Relaxed structures: MgLa2TiO6

Biaxial strain was applied to MgLa2TiO6 in the (001) plane. Positive strain is tensile. The atoms and the rest of the lattice relaxed, so that the only stress is the imposed one.

MgLa2TiO6 (P21/c), relaxed in PBE (VASP):
{"group": "P2_1/c", "cell": {"a": 5.58, "b": 5.653, "c": 9.678, "beta": 125.12}, "sites": [["La", "4e", 0.2576, 0.039, 0.2494], ["Mg", "2c", 0, 0, 0.5], ["O", "4e", 0.1748, 0.022, 0.7574], ["O", "4e", 0.2616, 0.7036, 0.5427], ["O", "4e", 0.3421, 0.2176, 0.5452], ["Ti", "2b", 0.5, 0, 0]]}

MgLa2TiO6 (P21/c), -3% biaxial strain in the (001) plane, relaxed in PBE (VASP):
{"group": "P2_1/c", "cell": {"a": 5.412, "b": 5.483, "c": 9.755, "beta": 123.57}, "sites": [["La", "4e", 0.2594, 0.0333, 0.2496], ["Mg", "2c", 0, 0, 0.5], ["O", "4e", 0.1843, 0.0156, 0.7586], ["O", "4e", 0.2532, 0.7032, 0.54], ["O", "4e", 0.3392, 0.2128, 0.5414], ["Ti", "2b", 0.5, 0, 0]]}

MgLa2TiO6 (P21/c), -1.5% biaxial strain in the (001) plane, relaxed in PBE (VASP):
{"group": "P2_1/c", "cell": {"a": 5.496, "b": 5.568, "c": 9.711, "beta": 124.36}, "sites": [["La", "4e", 0.2585, 0.036, 0.2494], ["Mg", "2c", 0, 0, 0.5], ["O", "4e", 0.1791, 0.0188, 0.758], ["O", "4e", 0.2583, 0.7044, 0.5415], ["O", "4e", 0.3399, 0.216, 0.5436], ["Ti", "2b", 0.5, 0, 0]]}

MgLa2TiO6 (P21/c), +1.5% biaxial strain in the (001) plane, relaxed in PBE (VASP):
{"group": "P2_1/c", "cell": {"a": 5.663, "b": 5.737, "c": 9.657, "beta": 125.84}, "sites": [["La", "4e", 0.2568, 0.0426, 0.2493], ["Mg", "2c", 0, 0, 0.5], ["O", "4e", 0.1711, 0.0251, 0.7567], ["O", "4e", 0.2635, 0.7012, 0.5435], ["O", "4e", 0.3454, 0.2179, 0.5465], ["Ti", "2b", 0.5, 0, 0]]}

MgLa2TiO6 (P21/c), +3% biaxial strain in the (001) plane, relaxed in PBE (VASP):
{"group": "P2_1/c", "cell": {"a": 5.747, "b": 5.822, "c": 9.644, "beta": 126.55}, "sites": [["La", "4e", 0.2557, 0.0466, 0.2494], ["Mg", "2c", 0, 0, 0.5], ["O", "4e", 0.1683, 0.0281, 0.7558], ["O", "4e", 0.2639, 0.697, 0.5439], ["O", "4e", 0.3498, 0.2169, 0.5471], ["Ti", "2b", 0.5, 0, 0]]}

MgLa2TiO6 (P21/c), +3% biaxial strain in the (001) plane, other dimensions held, relaxed in PBE (VASP):
{"group": "P2_1/c", "cell": {"a": 5.747, "b": 5.822, "c": 9.775, "beta": 125.92}, "sites": [["La", "4e", 0.2572, 0.0465, 0.2493], ["Mg", "2c", 0, 0, 0.5], ["O", "4e", 0.1693, 0.029, 0.7576], ["O", "4e", 0.2643, 0.6964, 0.5447], ["O", "4e", 0.3517, 0.2165, 0.5484], ["Ti", "2b", 0.5, 0, 0]]}
